Relaxed structures: CuCl

The crystal structure of CuCl was changed from wurtzite to zinc blende or rocksalt. The composition was held, and the atoms and the lattice relaxed within each structure's symmetry.

CuCl (P63mc), relaxed in PBE (GPAW):
{"group": "P6_3mc", "cell": {"a": 3.83, "c": 6.34}, "sites": [["Cl", "2b", "1/3", "2/3", 0.0029], ["Cu", "2b", "1/3", "2/3", 0.3721]]}

CuCl (F-43m), relaxed in PBE (GPAW):
{"group": "F-43m", "cell": {"a": 5.441}, "sites": [["Cl", "4c", 0.25, 0.25, 0.25], ["Cu", "4a", 0, 0, 0]]}

CuCl (Fm-3m), unstable to distortion according to a learned potential, relaxed in PBE (GPAW):
{"group": "Fm-3m", "cell": {"a": 5.148}, "sites": [["Cl", "4b", 0, 0, 0.5], ["Cu", "4a", 0, 0, 0]]}
